Relaxed structures from a DFT study of interstitial N in InSe (R3m)

They can include metastable forms and reference structures, such as a clean host or a free molecule. Learned potentials proposed many of the starting structures, and made any amorphous part.

A periodic cell (In24NSe24, charge -1), relaxed in r2SCAN+rVV10:
49
Lattice="-8.0384 2.3205 -8.4174 -2.0096 -8.1217 -8.4174 -10.048 1.1602 8.4174" pbc="T T T"
In -10.124 -5.765 -14.094
Se -10.081 -3.491 -12.774
Se -5.943 -5.658 -9.917
Se -12.005 -2.395 -9.692
Se -7.991 -2.338 -9.709
Se -9.916 -5.939 -9.543
In -10.014 -1.166 -8.493
In -16.025 -4.653 -8.424
In -11.95 -4.715 -8.392
In -7.907 -4.685 -8.436
In -16.098 -4.624 -5.652
In -8.049 -4.626 -5.666
In -6.092 -1.151 -5.667
In -10.139 -1.103 -5.731
In -14.09 -1.03 -5.697
In -4.06 -4.671 -5.643
In -12.064 -4.63 -5.618
Se -16.089 -2.281 -4.451
Se -8.151 -2.266 -4.452
Se -10.186 1.233 -4.493
Se -14.093 -5.791 -4.372
Se -12.102 -2.274 -4.423
Se -4.054 -2.312 -4.431
Se -6.088 1.188 -4.419
Se -10.046 -5.763 -4.337
Se -6.064 -5.675 -4.258
Se -14.204 1.042 -4.055
Se -6.133 -1.337 -1.682
Se -1.899 -1.182 -1.392
Se -8.036 -4.665 -1.254
Se -12.017 -4.591 -1.3
Se -16.053 2.337 -1.267
Se -11.987 2.32 -1.257
Se -13.994 -1.166 -1.231
Se -9.805 -1.053 -1.131
In -4.093 -0.017 -0.621
In -5.979 -3.428 -0.091
In -12.035 -6.904 -0.036
In -14.049 -3.507 -0.017
In -10.008 -3.387 -0.038
In -16.041 -0.004 -0.029
In -11.91 -0.029 -0.03
In -7.307 -0.021 0.358
N -5.2 0.061 1.129
In -10.108 -3.469 2.746
In -12.08 0.016 2.741
In -8.125 -0.085 2.983
In -4.358 0.092 3.004
Se -10.201 -1.213 4.143

A periodic cell (In24NSe24, charge +1), relaxed in r2SCAN+rVV10:
49
Lattice="-8.0384 2.3205 -8.4174 -2.0096 -8.1217 -8.4174 -10.048 1.1602 8.4174" pbc="T T T"
In -10.136 -5.807 -14.099
Se -10.108 -3.522 -12.771
Se -10.073 -5.817 -9.776
Se -6.028 -5.79 -9.686
Se -12.033 -2.309 -9.704
Se -8.028 -2.307 -9.713
In -16.272 -4.307 -8.585
In -8.081 -4.647 -8.467
In -10.035 -1.104 -8.482
In -12.026 -4.627 -8.446
N -17.486 -2.927 -7.069
In -12.041 -4.626 -5.673
In -8.071 -4.647 -5.676
In -4.007 -4.611 -5.685
In -6.011 -1.174 -5.671
In -14.069 -1.131 -5.664
In -10.042 -1.102 -5.69
In -16.287 -4.301 -5.573
In -17.939 -1.492 -5.426
Se -14.195 -5.721 -4.591
Se -6.019 -5.815 -4.473
Se -6.069 1.183 -4.455
Se -10.071 -5.817 -4.372
Se -12.03 -2.299 -4.434
Se -8.047 -2.306 -4.437
Se -14.033 1.189 -4.391
Se -4.038 -2.334 -4.344
Se -10.089 1.148 -4.317
Se -15.852 -2.241 -4.03
Se -7.825 -4.548 -1.699
Se -12.121 -4.677 -1.378
Se -2.019 -1.159 -1.418
Se -14.037 -1.131 -1.321
Se -6.013 -1.126 -1.348
Se -16.128 2.345 -1.261
Se -10.044 -1.291 -1.081
Se -12.171 2.387 -1.098
In -9.905 -3.825 -0.286
In -14.053 -3.445 -0.05
In -6.031 -3.447 -0.075
In -3.986 -0.024 -0.073
In -16.053 -0.008 -0.035
In -12.094 -0.012 0.027
In -7.991 0.016 -0.038
In -0.088 0.008 -0.028
In -7.979 0.016 2.732
In -3.985 -0.032 2.717
In -12.111 -0.023 2.776
Se -10.015 -1.288 3.822

A periodic cell (In24NSe24, charge -1), relaxed in r2SCAN+rVV10:
49
Lattice="-8.0384 2.3205 -8.4174 -2.0096 -8.1217 -8.4174 -10.048 1.1602 8.4174" pbc="T T T"
In -9.999 -5.92 -14.042
Se -10.019 -3.539 -12.81
Se -10.218 -5.865 -9.861
Se -6.149 -5.864 -9.904
Se -8.09 -2.315 -9.812
Se -12.13 -2.322 -9.723
In -8.202 -4.721 -8.631
In -12.126 -4.668 -8.465
In -4.518 -4.38 -8.471
In -10.074 -1.175 -8.492
In -2.104 -8.065 -8.372
In -16.16 -4.606 -8.443
N -5.343 -3.915 -6.599
In -7.493 -4.65 -5.961
In -5.767 -1.676 -5.97
In -16.145 -4.704 -5.656
In -11.961 -4.676 -5.691
In -9.972 -1.263 -5.717
In -14.073 -1.215 -5.668
In -12.042 2.291 -5.643
In -4.179 -4.58 -4.953
Se -7.905 -2.414 -4.569
Se -14.026 -5.778 -4.458
Se -9.884 -5.72 -4.533
Se -6.018 0.962 -4.507
Se -16.083 -2.362 -4.388
Se -12.027 -2.352 -4.434
Se -14.089 1.12 -4.443
Se -10.045 1.052 -4.427
Se -6.192 -6.042 -4.078
Se -3.928 -2.106 -4.072
Se -14.122 -1.05 -1.477
Se -16.19 2.518 -1.402
Se -8.154 -4.602 -1.301
Se -10.133 -1.162 -1.301
Se -6.093 -1.16 -1.278
Se -2.054 -1.129 -1.254
Se -12.152 2.284 -1.263
Se -12.363 -4.471 -0.966
In -16.135 0.173 -0.212
In -6.116 -3.484 -0.032
In -10.138 -3.436 0.026
In -12.167 -0.045 -0.01
In -8.122 0.005 -0.034
In -4.089 0.053 -0.03
In -10.028 -3.453 2.795
In -12.059 -0.032 2.797
In -8.033 0.079 2.752
Se -10.008 -1.133 4.046

A periodic cell (In24NSe24, charge +1), relaxed in HSE06:
49
Lattice="-8.0384 2.3205 -8.4174 -2.0096 -8.1217 -8.4174 -10.048 1.1602 8.4174" pbc="T T T"
In -10.102 -5.736 -14.089
Se -10.026 -3.434 -12.817
Se -6.002 -5.825 -9.794
Se -10.005 -5.784 -9.713
Se -11.957 -2.319 -9.745
Se -7.849 -2.277 -9.502
In -7.973 -4.676 -8.451
In -12.024 -4.637 -8.474
In -15.98 -4.674 -8.419
In -9.983 -1.17 -8.421
N -5.536 -1.779 -6.193
In -3.973 -4.86 -5.847
In -14.105 -1.131 -5.754
In -12.037 -4.632 -5.686
In -7.997 -4.648 -5.683
In -10.162 -1.141 -5.655
In -15.998 -4.635 -5.648
Se -4.055 -2.304 -5.153
Se -10.035 -5.849 -4.469
Se -5.98 -5.805 -4.456
In -6.465 -0.988 -4.496
Se -14.018 -5.823 -4.391
Se -16.071 -2.285 -4.448
Se -12.159 -2.313 -4.437
Se -14.05 1.151 -4.444
Se -10.079 1.188 -4.425
Se -6.057 1.502 -4.219
Se -8.456 -2.518 -4.141
Se -11.923 -4.767 -1.401
Se -9.954 -1.198 -1.379
Se -5.968 -1.185 -1.431
Se -12.005 2.373 -1.383
Se -7.993 -4.717 -1.32
Se -13.92 -1.238 -1.31
Se -1.931 -1.204 -1.314
Se -15.977 2.116 -1.036
In -13.949 -3.624 -0.186
In -11.912 0.046 -0.185
In -10 -3.515 -0.096
In -5.976 -3.524 -0.125
In -7.987 -0.01 -0.103
In -3.947 -0.009 -0.117
In -18.023 3.427 -0.026
In -15.772 -0.206 0.199
In -11.846 0.134 2.563
In -10.046 -3.481 2.687
In -8 -0.029 2.689
In -4.05 0 2.685
Se -10.033 -1.162 3.945

A periodic cell (In24NSe24, net moment 1 μB), relaxed in HSE06:
49
Lattice="-8.0384 2.3205 -8.4174 -2.0096 -8.1217 -8.4174 -10.048 1.1602 8.4174" pbc="T T T"
In -10.092 -5.804 -14.088
Se -10.071 -3.464 -12.844
Se -6.155 -5.911 -9.882
Se -10.066 -5.792 -9.708
Se -12.066 -2.306 -9.693
Se -8.005 -2.34 -9.66
In -8.004 -4.682 -8.443
In -16.117 -4.647 -8.442
In -12.06 -4.634 -8.447
In -10.035 -1.182 -8.434
N -4.979 -4.01 -7.058
In -8.015 -4.674 -5.674
In -16.124 -4.618 -5.665
In -12.064 -4.62 -5.675
In -14.085 -1.16 -5.658
In -10.049 -1.16 -5.657
In -5.986 -1.178 -5.666
In -4.176 -4.528 -5.195
Se -14.084 -5.763 -4.433
Se -10.072 -5.768 -4.4
Se -16.107 -2.298 -4.402
Se -12.064 -2.311 -4.404
Se -8.018 -2.339 -4.448
Se -14.099 1.174 -4.439
Se -10.073 1.162 -4.402
Se -6.074 1.179 -4.425
Se -6.166 -5.904 -4.232
Se -4.003 -2.123 -4.191
Se -14.035 -1.014 -1.493
Se -12.058 -4.643 -1.26
Se -8.073 -4.637 -1.27
Se -6.058 -1.171 -1.255
Se -2.013 -1.183 -1.273
Se -10.07 -1.139 -1.285
Se -16.107 2.311 -1.266
Se -12.07 2.328 -1.253
In -14.199 -3.412 -0.477
In -6.055 -3.494 -0.017
In -10.054 -3.44 -0.015
In -16.005 -0.066 -0.009
In -12.089 -0.005 -0.026
In -8.063 0.023 -0.026
In -4.025 -0.008 -0.039
In -0.019 -0.025 -0.017
In -10.065 -3.433 2.758
In -12.085 0.014 2.769
In -8.067 0.049 2.752
In -4.037 0.008 2.75
Se -10.059 -1.131 4.021

A periodic cell (In24NSe24, charge -1), relaxed in HSE06:
49
Lattice="-8.0384 2.3205 -8.4174 -2.0096 -8.1217 -8.4174 -10.048 1.1602 8.4174" pbc="T T T"
In -9.943 -5.87 -14.144
Se -10.016 -3.556 -12.866
Se -14.097 -5.647 -9.879
Se -8.173 -2.344 -9.843
Se -10.12 -5.756 -9.694
Se -6.069 -5.763 -9.687
Se -12.138 -2.301 -9.668
In -16.111 -4.43 -8.626
In -8.098 -4.601 -8.453
In -10.093 -1.149 -8.471
In -12.152 -4.628 -8.422
In -15.784 -5.125 -5.974
In -5.428 -1.118 -5.982
In -7.995 -4.526 -5.675
In -14.104 -1.18 -5.66
In -9.922 -1.16 -5.702
In -12.041 -4.621 -5.62
In -3.975 -4.642 -5.649
In -18.009 -1.241 -5.622
Se -7.847 -2.203 -4.567
Se -5.869 1.099 -4.592
Se -6.02 -5.816 -4.466
Se -16.032 -2.478 -4.53
Se -11.988 -2.251 -4.477
Se -9.985 1.167 -4.461
Se -9.983 -5.724 -4.398
Se -14.048 1.159 -4.407
Se -13.952 -5.544 -4.081
Se -4.155 -2.523 -4.108
Se -14.156 -1.187 -1.466
Se -8.135 -4.402 -1.373
Se -16.105 2.368 -1.382
Se -6.127 -1.076 -1.294
Se -2.061 -1.125 -1.294
Se -12.08 -4.575 -1.248
Se -10.336 -0.947 -0.928
In -16.206 -0.04 -0.218
In -12.063 -6.94 -0.079
In -14.111 -3.4 -0.032
In -6.097 -3.394 -0.023
In -4.088 0.034 -0.037
In -8.104 0.089 0.03
In -12.535 0.308 -0.047
In -10.129 -3.385 0.051
N -13.331 0.782 1.819
In -3.998 -0.026 2.738
In -7.995 0.074 2.795
In -12.195 0.108 3.464
Se -10.002 -1.171 4.001

A periodic cell (In24NSe24, charge -3), relaxed in HSE06:
49
Lattice="-8.0384 2.3205 -8.4174 -2.0096 -8.1217 -8.4174 -10.048 1.1602 8.4174" pbc="T T T"
In -9.969 -5.763 -14.065
Se -10.065 -3.484 -12.762
Se -10.138 -5.852 -9.812
Se -6.039 -5.78 -9.73
Se -8.029 -2.328 -9.718
Se -12.052 -2.329 -9.63
In -16.153 -4.679 -8.43
In -12.039 -4.689 -8.427
In -8.112 -4.687 -8.44
In -9.983 -1.189 -8.417
In -6.042 -1.169 -8.333
In -4.16 -4.566 -8.239
N -5.892 -3.482 -6.519
In -7.633 -4.445 -5.726
In -14.094 -1.181 -5.654
In -16.133 -4.716 -5.644
In -11.944 -4.664 -5.65
In -5.974 -1.528 -5.603
In -9.984 -1.195 -5.643
In -4.263 -4.479 -5.488
Se -10.023 1.158 -4.478
Se -14.018 -5.765 -4.442
Se -9.931 -5.748 -4.436
Se -16.109 -2.346 -4.444
Se -12.064 -2.317 -4.439
Se -14.054 1.138 -4.432
Se -6.034 1.093 -4.397
Se -8.144 -2.281 -4.193
Se -6.059 -5.964 -4.137
Se -3.856 -2.222 -4.069
Se -12.09 -4.628 -1.354
Se -16.095 2.358 -1.354
Se -14.106 -1.159 -1.292
Se -8.057 -4.64 -1.223
Se -10.098 -1.163 -1.193
Se -6.027 -1.152 -1.219
Se -1.982 -1.139 -1.162
Se -12.086 2.278 -1.19
In -11.985 -6.872 -0.025
In -10.157 -3.531 -0.022
In -6.044 -3.486 0.001
In -12.16 -0.061 0.05
In -8.064 0.036 -0.014
In -4.013 0.087 0
In -10.137 -3.507 2.766
In -12.092 -0.024 2.83
In -7.989 0.091 2.764
In -4.003 0.059 2.778
Se -9.987 -1.152 3.966

A periodic cell (In24NSe24, charge -2, net moment 1 μB), relaxed in HSE06:
49
Lattice="-8.0384 2.3205 -8.4174 -2.0096 -8.1217 -8.4174 -10.048 1.1602 8.4174" pbc="T T T"
In -9.965 -5.84 -14.028
Se -10.003 -3.522 -12.727
Se -10.169 -5.851 -9.797
Se -6.076 -5.809 -9.776
Se -12.094 -2.318 -9.665
Se -8.063 -2.304 -9.734
In -8.148 -4.701 -8.528
In -12.082 -4.663 -8.425
In -16.139 -4.616 -8.411
In -10.042 -1.171 -8.44
In -4.39 -4.415 -8.223
N -5.609 -3.721 -6.556
In -7.572 -4.585 -5.827
In -5.843 -1.579 -5.814
In -9.968 -1.221 -5.668
In -16.117 -4.696 -5.624
In -11.945 -4.671 -5.648
In -14.071 -1.195 -5.631
In -4.144 -4.57 -5.204
Se -9.897 -5.732 -4.461
Se -14.011 -5.77 -4.432
Se -7.981 -2.355 -4.421
Se -16.083 -2.35 -4.387
Se -12.024 -2.333 -4.424
Se -6.001 1.018 -4.449
Se -14.059 1.133 -4.42
Se -10.013 1.107 -4.433
Se -6.109 -6 -4.077
Se -3.889 -2.159 -4.062
Se -14.113 -1.093 -1.357
Se -16.145 2.477 -1.344
Se -8.095 -4.598 -1.23
Se -10.111 -1.155 -1.206
Se -6.048 -1.149 -1.218
Se -2.015 -1.121 -1.181
Se -12.112 2.294 -1.199
Se -12.248 -4.523 -1.145
In -16.105 0.147 -0.094
In -12.085 -6.843 0.036
In -10.161 -3.487 0.023
In -6.067 -3.474 0.014
In -12.171 -0.045 0.044
In -8.083 0.02 0.004
In -4.043 0.087 0.014
In -10.067 -3.478 2.803
In -12.064 -0.032 2.837
In -3.984 0.026 2.805
In -8.003 0.082 2.786
Se -9.987 -1.145 4.034

A periodic cell (In24NSe24, charge +1), relaxed in DD-RSH-CAM:
49
Lattice="-8.0384 2.3205 -8.4174 -2.0096 -8.1217 -8.4174 -10.048 1.1602 8.4174" pbc="T T T"
In -10.099 -5.731 -14.087
Se -10.028 -3.433 -12.805
Se -5.999 -5.821 -9.816
Se -11.957 -2.315 -9.762
Se -10.011 -5.787 -9.724
Se -7.845 -2.275 -9.507
In -7.973 -4.68 -8.467
In -12.026 -4.631 -8.48
In -15.969 -4.672 -8.429
In -9.985 -1.173 -8.429
In -5.736 -1.366 -8.2
N -5.579 -1.823 -6.173
In -3.967 -4.849 -5.846
In -12.033 -4.639 -5.674
In -7.975 -4.636 -5.684
In -14.099 -1.133 -5.744
In -15.99 -4.633 -5.642
In -10.162 -1.14 -5.646
Se -4.071 -2.297 -5.161
Se -10.018 -5.837 -4.46
Se -14.017 -5.823 -4.374
Se -5.971 -5.806 -4.449
Se -16.071 -2.282 -4.438
Se -12.156 -2.319 -4.424
In -6.449 -1.007 -4.442
Se -14.051 1.151 -4.434
Se -10.069 1.19 -4.413
Se -6.053 1.492 -4.227
Se -8.464 -2.522 -4.133
Se -11.917 -4.764 -1.421
Se -9.958 -1.189 -1.393
Se -5.964 -1.189 -1.442
Se -11.998 2.376 -1.403
Se -7.994 -4.718 -1.336
Se -13.939 -1.229 -1.311
Se -1.934 -1.208 -1.329
Se -15.977 2.113 -1.025
In -13.945 -3.623 -0.202
In -11.92 0.052 -0.194
In -9.998 -3.51 -0.11
In -5.977 -3.533 -0.134
In -7.99 -0.013 -0.108
In -3.938 0 -0.126
In -18.03 3.432 -0.04
In -11.86 0.136 2.57
In -10.048 -3.485 2.692
In -8.002 -0.02 2.702
In -4.045 -0.001 2.697
Se -10.039 -1.163 3.949

A periodic cell (In24NSe24, net moment 1 μB), relaxed in DD-RSH-CAM:
49
Lattice="-8.0384 2.3205 -8.4174 -2.0096 -8.1217 -8.4174 -10.048 1.1602 8.4174" pbc="T T T"
In -10.094 -5.804 -14.081
Se -10.063 -3.466 -12.835
Se -6.146 -5.907 -9.884
Se -10.063 -5.785 -9.718
Se -12.065 -2.309 -9.695
Se -8.014 -2.34 -9.675
In -8 -4.678 -8.452
In -16.113 -4.633 -8.454
In -12.062 -4.64 -8.454
In -10.036 -1.175 -8.441
N -4.96 -4.046 -7.044
In -8.01 -4.668 -5.669
In -16.115 -4.625 -5.66
In -12.06 -4.62 -5.666
In -14.091 -1.155 -5.651
In -5.987 -1.182 -5.667
In -10.047 -1.166 -5.648
In -4.17 -4.534 -5.181
Se -14.076 -5.765 -4.42
Se -10.067 -5.773 -4.397
Se -16.108 -2.306 -4.396
Se -12.07 -2.307 -4.398
Se -8.015 -2.337 -4.434
Se -14.094 1.175 -4.422
Se -10.072 1.153 -4.392
Se -6.072 1.177 -4.422
Se -6.164 -5.9 -4.229
Se -4.006 -2.133 -4.188
Se -14.039 -1.015 -1.484
Se -12.068 -4.64 -1.268
Se -8.073 -4.627 -1.29
Se -6.071 -1.168 -1.267
Se -2.015 -1.177 -1.284
Se -10.069 -1.142 -1.294
Se -16.104 2.318 -1.28
Se -12.076 2.331 -1.268
In -14.203 -3.408 -0.471
In -4.035 -0.015 -0.05
In -6.057 -3.489 -0.026
In -10.059 -3.446 -0.024
In -16.02 -0.051 -0.023
In -12.083 0.003 -0.034
In -8.07 0.03 -0.033
In -0.02 -0.019 -0.025
In -10.062 -3.434 2.766
In -12.086 0.018 2.777
In -8.069 0.039 2.762
In -4.034 0.003 2.758
Se -10.066 -1.131 4.033

A periodic cell (In24NSe24, charge -1), relaxed in DD-RSH-CAM:
49
Lattice="-8.0384 2.3205 -8.4174 -2.0096 -8.1217 -8.4174 -10.048 1.1602 8.4174" pbc="T T T"
In -9.941 -5.872 -14.136
Se -10.016 -3.558 -12.855
Se -14.1 -5.655 -9.878
Se -8.172 -2.343 -9.857
Se -10.119 -5.756 -9.705
Se -6.07 -5.761 -9.697
Se -12.138 -2.301 -9.675
In -16.114 -4.429 -8.637
In -8.098 -4.598 -8.463
In -10.09 -1.151 -8.48
In -12.15 -4.629 -8.431
In -15.783 -5.13 -5.973
In -5.425 -1.119 -5.979
In -7.992 -4.526 -5.667
In -14.101 -1.182 -5.651
In -9.92 -1.157 -5.694
In -12.038 -4.62 -5.61
In -3.974 -4.645 -5.64
In -18.009 -1.244 -5.615
Se -7.838 -2.198 -4.565
Se -5.867 1.097 -4.584
Se -6.019 -5.819 -4.457
Se -16.03 -2.487 -4.527
Se -11.984 -2.251 -4.465
Se -9.984 1.169 -4.45
Se -9.981 -5.722 -4.387
Se -14.049 1.157 -4.396
Se -13.953 -5.546 -4.077
Se -4.155 -2.523 -4.103
Se -14.152 -1.18 -1.467
Se -8.136 -4.401 -1.387
Se -16.106 2.369 -1.395
Se -12.08 -4.575 -1.257
Se -6.127 -1.077 -1.304
Se -2.062 -1.125 -1.302
Se -10.343 -0.943 -0.919
In -16.207 -0.037 -0.228
In -12.062 -6.939 -0.087
In -14.111 -3.4 -0.041
In -10.127 -3.387 0.044
In -6.099 -3.394 -0.031
In -4.09 0.036 -0.045
In -8.102 0.09 0.023
In -12.542 0.311 -0.03
N -13.338 0.783 1.826
In -3.998 -0.029 2.747
In -7.993 0.076 2.803
In -12.203 0.111 3.462
Se -10.008 -1.168 3.998

A periodic cell (In24NSe24, charge -3), relaxed in DD-RSH-CAM:
49
Lattice="-8.0384 2.3205 -8.4174 -2.0096 -8.1217 -8.4174 -10.048 1.1602 8.4174" pbc="T T T"
In -9.968 -5.76 -14.054
Se -10.083 -3.475 -12.757
Se -10.121 -5.842 -9.824
Se -6.035 -5.778 -9.75
Se -8.022 -2.331 -9.743
Se -12.053 -2.324 -9.64
In -16.154 -4.692 -8.44
In -12.028 -4.688 -8.439
In -8.082 -4.669 -8.432
In -9.971 -1.201 -8.425
In -4.165 -4.563 -8.256
In -6.044 -1.207 -8.32
N -5.917 -3.47 -6.558
In -7.647 -4.444 -5.702
In -16.135 -4.719 -5.635
In -11.945 -4.665 -5.641
In -5.979 -1.52 -5.58
In -14.095 -1.18 -5.641
In -9.975 -1.198 -5.631
In -4.275 -4.472 -5.506
Se -10.02 1.161 -4.467
Se -14.02 -5.768 -4.426
Se -9.917 -5.734 -4.418
Se -16.114 -2.347 -4.433
Se -12.062 -2.319 -4.427
Se -14.058 1.145 -4.421
Se -6.035 1.085 -4.378
Se -8.137 -2.282 -4.163
Se -6.047 -5.949 -4.127
Se -3.867 -2.237 -4.058
Se -12.102 -4.627 -1.354
Se -16.098 2.337 -1.359
Se -14.108 -1.164 -1.31
Se -8.057 -4.647 -1.234
Se -10.096 -1.155 -1.208
Se -6.021 -1.153 -1.233
Se -1.989 -1.147 -1.169
Se -12.079 2.279 -1.204
In -11.985 -6.885 -0.034
In -10.154 -3.525 -0.035
In -6.047 -3.485 -0.004
In -12.166 -0.062 0.04
In -8.057 0.045 -0.03
In -4.012 0.094 -0.007
In -10.144 -3.506 2.772
In -12.1 -0.029 2.84
In -7.99 0.101 2.769
In -4.002 0.066 2.789
Se -9.985 -1.151 3.974

A periodic cell (In24NSe24, charge -2, net moment 1 μB), relaxed in DD-RSH-CAM:
49
Lattice="-8.0384 2.3205 -8.4174 -2.0096 -8.1217 -8.4174 -10.048 1.1602 8.4174" pbc="T T T"
In -9.969 -5.832 -14.019
Se -10.018 -3.513 -12.72
Se -10.167 -5.852 -9.807
Se -6.071 -5.797 -9.774
Se -12.094 -2.316 -9.66
Se -8.058 -2.309 -9.742
In -8.15 -4.701 -8.537
In -12.078 -4.666 -8.43
In -16.139 -4.615 -8.416
In -10.036 -1.168 -8.448
In -4.391 -4.416 -8.208
N -5.612 -3.72 -6.561
In -7.557 -4.587 -5.83
In -5.835 -1.595 -5.818
In -9.969 -1.224 -5.661
In -16.118 -4.7 -5.613
In -11.943 -4.666 -5.637
In -14.065 -1.199 -5.625
In -12.023 2.341 -5.602
In -4.157 -4.565 -5.214
Se -9.893 -5.73 -4.457
Se -14.008 -5.77 -4.421
Se -7.975 -2.358 -4.423
Se -16.084 -2.346 -4.388
Se -12.02 -2.331 -4.407
Se -6.009 1.014 -4.449
Se -14.054 1.126 -4.406
Se -10.013 1.104 -4.425
Se -6.106 -5.997 -4.072
Se -3.896 -2.166 -4.057
Se -16.142 2.477 -1.352
Se -14.116 -1.099 -1.346
Se -8.102 -4.602 -1.243
Se -12.248 -4.526 -1.151
Se -10.106 -1.153 -1.224
Se -6.05 -1.143 -1.224
Se -2.017 -1.12 -1.188
Se -12.112 2.294 -1.203
In -16.108 0.148 -0.103
In -12.085 -6.844 0.029
In -10.163 -3.483 0.011
In -6.077 -3.471 0.003
In -12.161 -0.046 0.037
In -8.086 0.021 -0.001
In -4.043 0.09 0.007
In -10.077 -3.479 2.808
In -12.069 -0.029 2.846
In -7.995 0.08 2.797
Se -9.988 -1.142 4.035

A periodic cell (In24NSe24, charge -1), relaxed in HSE06:
49
Lattice="-8.0384 2.3205 -8.4174 -2.0096 -8.1217 -8.4174 -10.048 1.1602 8.4174" pbc="T T T"
In -9.999 -5.919 -14.04
Se -10.023 -3.534 -12.831
Se -6.144 -5.869 -9.885
Se -10.216 -5.862 -9.83
Se -8.093 -2.316 -9.796
Se -12.134 -2.323 -9.708
In -8.194 -4.723 -8.635
In -12.132 -4.663 -8.457
In -4.517 -4.379 -8.469
In -10.078 -1.177 -8.493
In -2.115 -8.065 -8.367
In -16.162 -4.596 -8.44
N -5.314 -3.924 -6.602
In -7.462 -4.645 -5.98
In -5.756 -1.697 -5.984
In -16.145 -4.701 -5.658
In -11.963 -4.679 -5.687
In -9.967 -1.265 -5.723
In -14.071 -1.215 -5.671
In -12.042 2.282 -5.64
In -4.177 -4.58 -4.957
Se -9.885 -5.721 -4.553
Se -7.897 -2.419 -4.598
Se -14.032 -5.776 -4.475
Se -12.022 -2.35 -4.457
Se -6.016 0.966 -4.529
Se -14.09 1.115 -4.457
Se -16.08 -2.36 -4.407
Se -10.042 1.047 -4.444
Se -6.192 -6.041 -4.102
Se -3.929 -2.106 -4.092
Se -14.12 -1.05 -1.462
Se -16.195 2.515 -1.372
Se -8.158 -4.595 -1.285
Se -10.136 -1.158 -1.273
Se -6.098 -1.162 -1.259
Se -2.062 -1.131 -1.24
Se -12.155 2.295 -1.248
Se -12.366 -4.471 -0.942
In -16.133 0.166 -0.214
In -6.118 -3.485 -0.03
In -10.143 -3.436 0.032
In -12.171 -0.033 -0.009
In -8.122 0.003 -0.024
In -4.093 0.046 -0.024
In -10.026 -3.452 2.796
In -12.06 -0.025 2.794
In -8.029 0.081 2.755
Se -10.011 -1.13 4.024

A periodic cell (In24NSe24, charge -1), relaxed in DD-RSH-CAM:
49
Lattice="-8.0384 2.3205 -8.4174 -2.0096 -8.1217 -8.4174 -10.048 1.1602 8.4174" pbc="T T T"
In -9.998 -5.923 -14.031
Se -10.029 -3.532 -12.833
Se -6.139 -5.864 -9.887
Se -10.217 -5.861 -9.843
Se -8.095 -2.315 -9.811
Se -12.136 -2.322 -9.719
In -8.196 -4.72 -8.646
In -12.132 -4.662 -8.468
In -4.525 -4.374 -8.455
In -10.079 -1.177 -8.502
In -2.114 -8.067 -8.373
In -16.163 -4.597 -8.449
N -5.324 -3.917 -6.594
In -7.461 -4.643 -5.976
In -5.756 -1.697 -5.98
In -11.96 -4.678 -5.68
In -9.966 -1.267 -5.715
In -14.071 -1.218 -5.661
In -16.143 -4.703 -5.649
In -12.042 2.278 -5.632
In -4.185 -4.576 -4.955
Se -7.896 -2.419 -4.588
Se -14.028 -5.776 -4.465
Se -9.876 -5.717 -4.55
Se -6.013 0.957 -4.523
Se -16.08 -2.363 -4.395
Se -12.021 -2.351 -4.446
Se -10.041 1.045 -4.434
Se -14.09 1.113 -4.446
Se -6.193 -6.041 -4.097
Se -3.928 -2.107 -4.087
Se -14.122 -1.056 -1.464
Se -16.195 2.518 -1.385
Se -8.159 -4.595 -1.296
Se -10.135 -1.159 -1.284
Se -6.099 -1.162 -1.27
Se -12.156 2.294 -1.258
Se -2.061 -1.131 -1.25
Se -12.373 -4.467 -0.932
In -16.137 0.168 -0.226
In -6.12 -3.485 -0.038
In -10.14 -3.434 0.025
In -12.17 -0.034 -0.018
In -8.122 0.004 -0.035
In -4.093 0.045 -0.034
In -10.023 -3.451 2.806
In -12.056 -0.025 2.803
In -8.026 0.081 2.763
Se -10.008 -1.129 4.035
